Relaxed structures: Ni3V2O8

In Ni3V2O8, one Ni atom in 6 (site 2 of 2) was replaced by In or Au. All runs used one cell of 26 atoms, in which the atoms and the lattice relaxed.

Ni3V2O8 (Cmce), spin-polarized, relaxed in HSEsol:
{"group": "Cmce", "cell": {"a": 5.851, "b": 11.264, "c": 8.147}, "sites": [["Ni", "4a", 0, 0, 0], ["Ni", "8e", 0.25, 0.1301, 0.75], ["O", "8f", 0, 0.0007, 0.2456], ["O", "8f", 0, 0.2487, 0.771], ["O", "16g", 0.2332, 0.1184, 0.5009], ["V", "8f", 0, 0.124, 0.3814]]}

In substituting for Ni (site 2 of 2) in Ni3V2O8 (Cmce), 1 in 6, spin-polarized, relaxed in r2SCAN:
26
Lattice="-5.9699 0 -0.0072 -2.9849 5.7693 -0.0036 -0.0099 0 -8.2509" pbc="T T T"
O -1.634 1.336 -8.246
V -6.011 4.363 -7.316
O -6.067 2.904 -6.361
O -0.044 0.003 -6.234
Ni -1.5 1.487 -6.19
In -4.485 1.557 -6.194
O -2.956 0.003 -6.146
O -2.903 2.904 -6.026
V -2.959 4.363 -5.071
O -1.366 1.336 -4.134
O -4.541 1.353 -4.054
O -7.541 4.442 -4.095
O -4.364 4.382 -4.104
Ni -5.919 5.728 -4.108
V -5.982 1.427 -3.104
O -5.995 2.904 -2.231
Ni -4.48 4.231 -2.068
Ni -7.465 4.286 -2.072
O -5.948 5.764 -2.111
O -3.011 5.764 -2.025
O -2.965 2.904 -1.906
V -2.977 1.427 -1.032
O -4.419 1.353 -0.082
O -7.389 4.442 -0.049
O -4.595 4.382 -0.032
Ni -3.04 5.728 -0.028

In substituting for Ni (site 2 of 2) in Ni3V2O8 (Cmce), 1 in 6, spin-polarized, relaxed in PBEsol:
26
Lattice="-5.9217 0 -0.0005 -2.9608 5.7488 -0.0002 -0.0006 0 -8.1974" pbc="T T T"
O -1.6 1.321 -8.173
V -5.956 4.348 -7.266
O -6.034 2.889 -6.314
O -3.007 5.735 -6.207
In -4.442 1.549 -6.148
Ni -1.481 1.466 -6.148
O -5.877 5.735 -6.09
O -2.849 2.889 -5.983
V -2.927 4.348 -5.031
O -1.361 1.321 -4.124
O -4.327 4.363 -4.062
Ni -5.867 5.714 -4.063
O -4.477 1.344 -4.016
O -7.466 4.435 -4.044
V -5.93 1.429 -3.076
O -5.945 2.92 -2.206
O -5.895 5.739 -2.098
Ni -4.441 4.224 -2.05
Ni -7.402 4.27 -2.05
O -2.988 5.739 -2.001
O -2.938 2.92 -1.893
V -2.953 1.429 -1.023
O -4.406 1.344 -0.083
O -7.338 4.435 -0.055
O -4.556 4.363 -0.037
Ni -3.016 5.714 -0.036

In substituting for Ni (site 2 of 2) in Ni3V2O8 (Cmce), 1 in 6, spin-polarized, relaxed in r2SCAN+rVV10:
26
Lattice="-5.9457 0 -0.0091 -2.9729 5.75 -0.0046 -0.0126 0 -8.2191" pbc="T T T"
O -1.621 1.338 -8.215
V -5.991 4.347 -7.289
O -6.048 2.9 -6.319
O -0.047 0.005 -6.208
Ni -1.496 1.482 -6.167
In -4.469 1.557 -6.171
O -2.945 0.005 -6.125
O -2.889 2.9 -6.023
V -2.947 4.347 -5.053
O -1.371 1.338 -4.118
O -7.502 4.421 -4.081
O -4.357 4.359 -4.091
Ni -5.898 5.708 -4.095
O -4.516 1.352 -4.036
V -5.962 1.424 -3.093
O -5.973 2.893 -2.208
Ni -4.462 4.215 -2.062
Ni -7.435 4.271 -2.066
O -5.923 5.74 -2.102
O -3.002 5.74 -2.021
O -2.952 2.893 -1.915
V -2.963 1.424 -1.03
O -4.409 1.352 -0.088
O -7.368 4.421 -0.051
O -4.568 4.359 -0.033
Ni -3.027 5.708 -0.028

Au substituting for Ni (site 2 of 2) in Ni3V2O8 (Cmce), 1 in 6, spin-polarized, relaxed in r2SCAN:
26
Lattice="-5.9154 0 0.0343 -2.9577 5.7534 0.0171 0.0475 0 -8.4088" pbc="T T T"
O -1.607 1.314 -8.343
V -5.881 4.374 -7.417
O -5.977 2.922 -6.482
O -2.967 5.725 -6.36
Au -4.401 1.542 -6.281
Ni -1.443 1.493 -6.298
O -5.834 5.725 -6.202
O -2.825 2.922 -6.08
V -2.92 4.374 -5.144
O -1.279 1.314 -4.253
O -4.311 4.36 -4.165
Ni -2.879 0 -4.15
O -7.459 4.459 -4.123
O -4.438 1.336 -3.812
V -5.912 1.412 -3.056
O -5.953 2.916 -2.209
Ni -4.425 4.201 -2.076
Ni -7.382 4.287 -2.059
O -5.833 5.694 -2.141
O -3.016 5.694 -2.012
O -2.896 2.916 -1.944
V -2.937 1.412 -1.097
O -4.411 1.336 -0.341
Ni -0.055 0 -0.037
O -4.538 4.36 0.012
O -7.305 4.459 0.005

Au substituting for Ni (site 2 of 2) in Ni3V2O8 (Cmce), 1 in 6, spin-polarized, relaxed in PBEsol:
26
Lattice="-5.8386 0 0.0312 -2.9193 5.7317 0.0156 0.0429 0 -8.3554" pbc="T T T"
O -1.579 1.303 -8.272
V -5.806 4.354 -7.384
O -5.915 2.896 -6.444
Ni -1.427 1.477 -6.259
O -2.939 5.697 -6.33
Au -4.347 1.526 -6.243
O -5.755 5.697 -6.157
O -2.779 2.896 -6.042
V -2.887 4.354 -5.102
O -1.276 1.303 -4.246
Ni -2.844 0.001 -4.12
O -4.283 4.347 -4.109
O -7.345 4.456 -4.071
O -4.351 1.331 -3.798
V -5.833 1.414 -3.042
O -5.875 2.922 -2.186
Ni -4.368 4.189 -2.065
O -5.76 5.671 -2.133
Ni -7.287 4.271 -2.05
O -2.976 5.671 -1.998
O -2.862 2.922 -1.945
V -2.903 1.414 -1.089
O -4.385 1.331 -0.332
Ni -0.054 0.001 -0.042
O -4.453 4.347 -0.022
O -7.23 4.456 -0.029

Au substituting for Ni (site 2 of 2) in Ni3V2O8 (Cmce), 1 in 6, spin-polarized, relaxed in r2SCAN+rVV10:
26
Lattice="-5.8929 0 0.0325 -2.9465 5.7341 0.0162 0.0449 0 -8.3716" pbc="T T T"
O -1.596 1.317 -8.305
V -5.861 4.354 -7.387
O -5.957 2.914 -6.438
Au -4.386 1.535 -6.254
Ni -1.44 1.488 -6.271
O -2.959 5.706 -6.331
O -5.813 5.706 -6.178
O -2.815 2.914 -6.071
V -2.911 4.354 -5.122
O -1.283 1.317 -4.236
Ni -2.87 0 -4.133
O -4.305 4.337 -4.146
O -7.424 4.438 -4.106
O -4.415 1.339 -3.798
V -5.891 1.412 -3.044
O -5.933 2.906 -2.185
Ni -4.408 4.186 -2.069
Ni -7.355 4.275 -2.052
O -5.811 5.674 -2.13
O -2.884 2.906 -1.952
O -3.006 5.674 -2.008
V -2.926 1.412 -1.093
O -4.402 1.339 -0.339
Ni -0.054 0 -0.036
O -4.512 4.337 0.009
O -7.286 4.438 0.002
